Y2CoSn8 (P4/mmm)

This crystal was derived from Y2CoGa8 (P4/mmm) by replacing Ga by Sn.

Method
Structure relaxed by PBE in a DFT program. Relaxed separately: the machine-learned potential SevenNet-0 and r2SCAN+rVV10.

Computing times, on virtual CPUs of a shared Intel Xeon (Granite Rapids) server
Method | k-points | One run
PBE | 8×8×3 | 2 min on 1 CPU
r2SCAN+rVV10 | 8×8×3 | 1.8 min on 1 CPU
SevenNet-0 | n/a | under 1 s on 1 CPU
One run is the wall time to compute the 11-atom cell from scratch, at fixed geometry with those k-points, plus any analysis of its bands, orbitals and charges, which differs between methods.

The density of states is a broadened average over interpolated bands, and can be 20% or more from the value at the Fermi level itself. PBE: This metal's shear constants change too much with the k-mesh or smearing to give. The properties listed below are for a state with no moment on Co.

Properties
Formation energy (eV/atom): PBE gives −0.287, SevenNet-0 gives −0.375, r2SCAN+rVV10 gives −0.285
Volume per atom (Å³): PBE gives 24.66, SevenNet-0 gives 24.50, r2SCAN+rVV10 gives 23.76
Bulk modulus (GPa): PBE gives 63, SevenNet-0 gives 63
Density of states within 0.4 eV of E_F (states/eV per atom): PBE gives 0.54, r2SCAN+rVV10 gives 0.48
Highest phonon at Γ (cm⁻¹): PBE gives 157, SevenNet-0 gives 165, r2SCAN+rVV10 gives 169

It has no band gap in PBE, and the states at the Fermi level are mainly Sn p and Co d.

Stability
At 0 K, PBE finds no imaginary vibration at the zone centre, though SevenNet-0 finds it unstable, with imaginary vibration in a supercell of 44 atoms (down to 38i cm⁻¹).

Structure
data_Y2CoSn8
_symmetry_space_group_name_H-M 'P4/mmm'
_symmetry_Int_Tables_number 123
_cell_length_a 4.654
_cell_length_b 4.654
_cell_length_c 12.525
_cell_angle_alpha 90
_cell_angle_beta 90
_cell_angle_gamma 90
loop_
_atom_site_label
_atom_site_fract_x
_atom_site_fract_y
_atom_site_fract_z
Co1 0 0 0
Sn1 0 0.5 0.119
Sn2 0 0.5 0.5
Sn3 0.5 0.5 0.3052
Y1 0 0 0.3114